Trigonal In2PdSn from first principles

In2PdSn was derived from Ag2CuSn (P3m1; itself made from Ag3Sn by substitution) by replacing Ag by In, then replacing Cu by Pd.

PBE: plane-wave DFT (VASP), gave the structure
SevenNet-l3i5: machine-learned potential, relaxed for itself

Computing times, on virtual CPUs of a shared server
Method | k-points | One run
PBE (VASP) | 13×13×4 | 3.7 min on 1 CPU
SevenNet-l3i5 | n/a | under 1 s on 1 CPU
One run is the wall time to compute the 4-atom cell from scratch, at fixed geometry with those k-points, plus any analysis of its bands, orbitals and charges, which differs between methods.

A machine-learned potential finds that this structure, once disturbed, distorts and gains at least 40 meV per atom. The density of states is a broadened average over interpolated bands, and can be 20% or more from the value at the Fermi level itself. In a related crystal, the mean Fermi velocity still moved on a denser k-mesh. The Fermi velocity is from interpolated bands, which at times puts it 10 to 20% too low.

The crystal is trigonal (P3m1). Its primitive cell in POSCAR format:
In2PdSn
1.0
3.4325 0 0
-1.7162 2.9726 0
0 0 9.3779
Pd In Sn
1 2 1
Direct
0 0 0.2484
0.3333 0.6667 0.4616
0 0 0.7486
0.3333 0.6667 0.0414

Formation energy (eV/atom): PBE gives −0.154, SevenNet-l3i5 gives −0.192
Volume per atom (Å³): PBE gives 23.92, SevenNet-l3i5 gives 24.13
Density of states at E_F (states/eV per atom): PBE gives 0.51
Mean Fermi velocity (10⁵ m/s): PBE gives 7.7

It has no band gap in PBE.

At 0 K, SevenNet-l3i5 finds it unstable, with imaginary vibration in a supercell of 64 atoms (down to 37i cm⁻¹).